Relaxed structures: BaCaZnIn

One point defect at a time was put into BaCaZnIn: Ba-on-Ca antisite; Zn vacancy; H interstitial. The perfect cell has 32 atoms. Its lattice was held, and the atoms relaxed.

BaCaZnIn (F-43m), relaxed in r2SCAN:
{"group": "F-43m", "cell": {"a": 7.983}, "sites": [["Ba", "4a", 0, 0, 0], ["Ca", "4b", 0, 0, 0.5], ["In", "4c", 0.25, 0.25, 0.25], ["Zn", "4d", 0.25, 0.25, 0.75]]}

A neutral Ba-on-Ca antisite in BaCaZnIn (F-43m), 32-atom cell, relaxed in r2SCAN:
{"group": "F-43m", "cell": {"a": 15.966}, "sites": [["Ba", "4a", 0, 0, 0], ["Ba", "4b", 0, 0, 0.5], ["Ba", "4d", 0.25, 0.25, 0.75], ["Ba", "24g", 0.001, 0.25, 0.25], ["Ca", "4c", 0.25, 0.25, 0.25], ["Ca", "24f", 0, 0, 0.2501], ["In", "16e", 0.121, 0.121, 0.879], ["In", "16e", 0.1245, 0.1245, 0.3755], ["Zn", "16e", 0.1201, 0.1201, 0.6201], ["Zn", "16e", 0.1239, 0.1239, 0.1239]]}

A neutral Ba-on-Ca antisite in BaCaZnIn (F-43m), 32-atom cell, relaxed in PBEsol:
{"group": "F-43m", "cell": {"a": 15.696}, "sites": [["Ba", "4a", 0, 0, 0], ["Ba", "4b", 0, 0, 0.5], ["Ba", "4d", 0.25, 0.25, 0.75], ["Ba", "24g", 0.0007, 0.25, 0.25], ["Ca", "4c", 0.25, 0.25, 0.25], ["Ca", "24f", 0, 0, 0.2503], ["In", "16e", 0.1213, 0.1213, 0.8787], ["In", "16e", 0.1246, 0.1246, 0.3754], ["Zn", "16e", 0.1207, 0.1207, 0.6207], ["Zn", "16e", 0.1244, 0.1244, 0.1244]]}

A neutral Zn vacancy in BaCaZnIn (F-43m), 32-atom cell, relaxed in r2SCAN:
{"group": "F-43m", "cell": {"a": 15.966}, "sites": [["Ba", "16e", 0.1256, 0.1256, 0.6256], ["Ba", "16e", 0.1256, 0.1256, 0.1256], ["Ca", "16e", 0.1218, 0.1218, 0.8782], ["Ca", "16e", 0.1253, 0.1253, 0.3747], ["In", "4a", 0, 0, 0], ["In", "4b", 0, 0, 0.5], ["In", "24g", 0.0016, 0.25, 0.25], ["Zn", "4c", 0.25, 0.25, 0.25], ["Zn", "24f", 0, 0, 0.2512]]}

A neutral Zn vacancy in BaCaZnIn (F-43m), 32-atom cell, relaxed in PBEsol:
{"group": "F-43m", "cell": {"a": 15.696}, "sites": [["Ba", "16e", 0.1253, 0.1253, 0.1253], ["Ba", "16e", 0.1256, 0.1256, 0.6256], ["Ca", "16e", 0.1224, 0.1224, 0.8776], ["Ca", "16e", 0.1249, 0.1249, 0.3751], ["In", "4a", 0, 0, 0], ["In", "4b", 0, 0, 0.5], ["In", "24g", 0.0022, 0.25, 0.25], ["Zn", "4c", 0.25, 0.25, 0.25], ["Zn", "24f", 0, 0, 0.2514]]}

A neutral H interstitial in BaCaZnIn (F-43m), 32-atom cell, relaxed in r2SCAN:
33
Lattice="0 7.9829 7.9829 7.9829 0 7.9829 7.9829 7.9829 0" pbc="T T T"
In 1.996 1.964 1.942
In 5.987 5.954 1.905
Ca 4.008 3.978 3.984
Ba 7.965 3.987 3.987
H 5.922 5.89 4.043
Ba 4.019 7.934 3.987
Ca 7.99 7.96 3.982
Ba 11.96 7.983 3.996
Ba 8.015 11.928 3.996
In 5.984 1.994 5.989
Zn 5.971 5.938 6.038
In 2.022 5.957 5.988
In 9.968 5.973 5.981
In 6 9.939 5.982
Zn 9.977 9.943 6.062
Ca 7.97 3.979 7.985
Ca 4.01 7.939 7.985
Ba 7.966 7.937 8.001
Ca 11.961 7.969 7.987
Ba 3.984 11.938 7.954
Ca 8 11.93 7.987
Ba 11.982 11.953 8.013
Ba 7.985 15.938 7.963
Zn 9.989 5.955 9.981
In 9.972 9.94 9.978
Zn 5.982 9.963 9.979
Zn 13.995 9.958 9.987
Zn 9.985 13.967 9.989
In 5.986 5.953 10.074
Ca 8 7.971 11.976
Ca 11.956 11.926 11.973
Zn 13.963 13.93 13.841
Zn 9.974 9.939 13.962

A neutral H interstitial in BaCaZnIn (F-43m), 32-atom cell, relaxed in PBEsol:
33
Lattice="0 7.8481 7.8481 7.8481 0 7.8481 7.8481 7.8481 0" pbc="T T T"
In 5.883 5.85 1.838
In 1.96 1.928 1.94
Ca 3.948 3.919 3.916
Ba 7.819 3.932 3.92
Ba 3.963 7.788 3.919
Ca 7.835 7.807 3.915
Ba 7.868 11.736 3.928
H 5.843 5.812 4.01
In 5.884 1.96 5.886
In 1.987 5.858 5.884
In 9.8 5.872 5.879
In 5.898 9.772 5.88
Zn 9.807 9.772 5.914
Zn 5.871 5.838 5.975
Ba 0.01 7.83 7.826
Ca 11.758 7.837 7.847
Ba 3.906 11.727 7.82
Ca 7.868 11.728 7.846
Ca 7.843 3.907 7.85
Ca 3.937 7.812 7.85
Ba 7.843 7.814 7.865
Ba 11.767 11.739 7.873
Zn 9.824 5.857 9.811
Zn 5.883 9.799 9.808
In 9.803 9.772 9.841
Zn 13.756 9.789 9.815
Zn 9.814 13.73 9.817
In 5.883 5.85 9.856
Ca 7.856 7.828 11.774
Ca 11.76 11.731 11.772
Ba 11.768 15.685 11.775
Zn 9.805 9.77 13.687
Zn 13.727 13.694 13.677
